Tetragonal Na2SrSiS4 from first principles

Na2SrSiS4 was modelled from Li2SrGeS4 (I-42m) by replacing Li by Na, then replacing Ge by Si, then rearranging the Na and Sr atoms into a pattern of space group P-42c.

How was it computed?
We optimised the atoms and lattice with plane-wave r2SCAN in VASP, keeping the symmetry. We then ran the hybrid HSE06@PBE (GPAW) on the result. For comparison we relaxed it with PBEsol (GPAW).

Computing times, on virtual CPUs of a shared Intel Xeon server
Method | k-points | One run
r2SCAN (VASP) | 4×4×3 | not given
r2SCAN (GPAW) | 4×4×3 | 5 min on 4 CPUs
PBEsol (GPAW) | 4×4×3 | 2.6 min on 2 CPUs
SCAN (GPAW) | 4×4×3 | 6.7 min on 2 CPUs
HSE06@PBE (GPAW) | 2×2×2 | 2.2 min on 4 CPUs
One run is the wall time to compute the 16-atom cell from scratch, at fixed geometry with those k-points, plus any analysis of its bands, orbitals and charges, which differs between methods.

A machine-learned potential finds that this structure, once disturbed, distorts and gains at least 91 meV per atom. The formation energy's elemental references include the S8 molecule.

Where are the atoms?
data_Na2SrSiS4
_symmetry_space_group_name_H-M 'P-42c'
_symmetry_Int_Tables_number 112
_cell_length_a 7.222
_cell_length_b 7.222
_cell_length_c 7.942
_cell_angle_alpha 90
_cell_angle_beta 90
_cell_angle_gamma 90
loop_
_atom_site_label
_atom_site_fract_x
_atom_site_fract_y
_atom_site_fract_z
Na1 0 0 0
Sr1 0.5 0.5 0
S1 0.3215 0.1697 0.3978
Si1 0.5 0 0.25
Na2 0 0.5 0.25

What is known of its stability?
At 0 K, the machine-learned potential PET-MAD-S 1.6 finds it unstable, with imaginary vibration at the zone centre (down to 78i cm⁻¹). In r2SCAN another ordering, of space group I-42m, lies 118 meV/atom lower.

What does the calculation predict?
Band gap (eV): r2SCAN gives 2.69, HSE06@PBE gives 3.17, PBEsol gives 2.09
Formation energy (eV/atom): r2SCAN gives −1.379, PBEsol gives −1.198
Volume per atom (Å³): r2SCAN gives 25.89, PBEsol gives 25.40
Harmonic-mean electron mass (m_e): r2SCAN gives 0.501, PBEsol gives 0.422

In r2SCAN the gap is direct in this ordered cell; the valence edge is mainly S p; the conduction edge is mainly Sr d and S s.